Ca4BaTe5 (I4/mmm)

Ca4BaTe5 was modelled from Ca4PbTe5 (I4/mmm) by replacing Pb by Ba.

Structure relaxed by r2SCAN in our DFT code. Also run on that structure: the hybrid HSE06 (VASP). Relaxed separately: PBEsol (our DFT code) and the machine-learned potential PET-OMAD-S.

Computing times, on virtual CPUs of a shared Intel Xeon server
Method | k-points | One run
r2SCAN (our DFT code) | 6×6×6 | 2.8 min on 2 CPUs
PBEsol (our DFT code) | 6×6×6 | 2.6 min on 1 CPU
SCAN+rVV10 (VASP) | 6×6×6 | not given
r2SCAN+rVV10 (our DFT code) | 6×6×6 | 5 min on 1 CPU
DD-RSH-CAM (our DFT code) | 3×3×3 | 4.8 min on 2 CPUs
HSE06 (VASP) | 3×3×3 | not given
PET-OMAD-S | n/a | under 1 s on 1 CPU
One run is the wall time to compute the 10-atom cell from scratch, at fixed geometry with those k-points, plus any analysis of its bands, orbitals and charges, which differs between methods. One run of DD-RSH-CAM (our DFT code) leaves out the run for its permittivity.

Spin-orbit coupling is left out of the properties listed below, though the crystal holds Te.

The crystal is tetragonal, I4/mmm (No. 139), with a = 4.646 Å, c = 32.524 Å. Its sites are Ca 4e (0, 0, 0.2021), 4e (0, 0, 0.3968); Te 2b (0, 0, 1/2), 4e (0, 0, 0.1055), 4e (0, 0, 0.2992); Ba 2a (0, 0, 0). Ba has 6 Te at 3.29 to 3.43 Å; Ca has 6 Te at 3.14 to 3.36 Å.

At 0 K, r2SCAN finds no imaginary vibration at the zone centre.

Property | Method and value
Band gap (eV) | r2SCAN gives 1.86, HSE06 gives 2.20, PBEsol gives 1.27
Formation energy (eV/atom) | r2SCAN gives −1.915, PBEsol gives −1.641, PET-OMAD-S gives −1.634
Volume per atom (Å³) | r2SCAN gives 35.11, PBEsol gives 33.60, PET-OMAD-S gives 33.67
Mean static permittivity | r2SCAN gives 13.3
Bulk modulus (GPa) | PBEsol gives 38, PET-OMAD-S gives 37
Harmonic-mean electron mass (m_e) | r2SCAN gives 0.378, PBEsol gives 0.342
Harmonic-mean hole mass (m_e) | r2SCAN gives 0.37, PBEsol gives 0.32
Mean electronic permittivity | r2SCAN gives 5.78
Shear modulus (GPa) | PBEsol gives 23, PET-OMAD-S gives 22
Debye temperature from elasticity (K) | PBEsol gives 226, PET-OMAD-S gives 225

In r2SCAN the gap is nearly direct; the valence edge is mainly Te p; the conduction edge is mainly Ba d and Ca d.